Relaxed structures: CdZn2Se3

In CdZn2Se3, one Se atom in 12 (next to 3 Cd and 1 Zn) was replaced by Cl or Bi. All runs used one cell of 24 atoms, in which the atoms and the lattice relaxed.

CdZn2Se3 (P3m1), relaxed in LDA (VASP):
{"group": "P3m1", "cell": {"a": 4.037, "c": 9.983}, "sites": [["Cd", "1a", 0, 0, 0.9947], ["Se", "1a", 0, 0, 0.735], ["Se", "1b", "1/3", "2/3", 0.4172], ["Se", "1c", "2/3", "1/3", 0.1014], ["Zn", "1b", "1/3", "2/3", 0.6592], ["Zn", "1c", "2/3", "1/3", 0.3424]]}

Cl substituting for Se (next to 3 Cd and 1 Zn) in CdZn2Se3 (P3m1), 1 in 12, relaxed in LDA (VASP):
{"group": "P3m1", "cell": {"a": 8.057, "c": 10.114}, "sites": [["Cd", "1c", "2/3", "1/3", 0.0112], ["Cd", "3d", 0.1693, 0.3385, 0.0093], ["Cl", "1a", 0, 0, 0.8851], ["Se", "1b", "1/3", "2/3", 0.5817], ["Se", "1c", "2/3", "1/3", 0.2673], ["Se", "3d", 0.1658, 0.3316, 0.2659], ["Se", "3d", 0.3353, 0.1676, 0.583], ["Se", "3d", 0.501, 0.002, 0.898], ["Zn", "1a", 0, 0, 0.644], ["Zn", "1b", "1/3", "2/3", 0.3407], ["Zn", "3d", 0.0023, 0.5011, 0.6583], ["Zn", "3d", 0.334, 0.167, 0.3421]]}

Bi substituting for Se (next to 3 Cd and 1 Zn) in CdZn2Se3 (P3m1), 1 in 12, spin-polarized, relaxed in LDA (VASP):
{"group": "P3m1", "cell": {"a": 8.058, "c": 10.232}, "sites": [["Bi", "1a", 0, 0, 0.8876], ["Cd", "1c", "2/3", "1/3", 0.9988], ["Cd", "3d", 0.1719, 0.3437, 0.0198], ["Se", "1b", "1/3", "2/3", 0.5876], ["Se", "1c", "2/3", "1/3", 0.2539], ["Se", "3d", 0.0036, 0.5018, 0.8972], ["Se", "3d", 0.1685, 0.337, 0.272], ["Se", "3d", 0.34, 0.17, 0.5755], ["Zn", "1a", 0, 0, 0.6336], ["Zn", "1b", "1/3", "2/3", 0.352], ["Zn", "3d", 0.3395, 0.1697, 0.3387], ["Zn", "3d", 0.5002, 0.0004, 0.6589]]}
